Relaxed structures: TaPt2Te6

In TaPt2Te6, every Ta atom was replaced by Nb or W. Each began in the structure of TaPt2Te6, and the atoms and the lattice relaxed within its symmetry.

TaPt2Te6 (C2/m), unstable to distortion according to a learned potential, relaxed in PBEsol (VASP):
{"group": "C2/m", "cell": {"a": 20.468, "b": 3.935, "c": 5.756, "beta": 90.29}, "sites": [["Pt", "4i", 0.1671, 0.5, 0.9903], ["Ta", "2a", 0, 0, 0], ["Te", "4i", 0.0558, 0.5, 0.7178], ["Te", "4i", 0.1146, 0, 0.2542], ["Te", "4i", 0.224, 0, 0.7521]]}

NbPt2Te6 (C2/m), unstable to distortion according to a learned potential, relaxed in PBEsol (VASP):
{"group": "C2/m", "cell": {"a": 20.473, "b": 3.932, "c": 5.707, "beta": 90.16}, "sites": [["Nb", "2a", 0, 0, 0], ["Pt", "4i", 0.1671, 0.5, 0.9911], ["Te", "4i", 0.0562, 0.5, 0.7144], ["Te", "4i", 0.1147, 0, 0.2573], ["Te", "4i", 0.2238, 0, 0.7503]]}
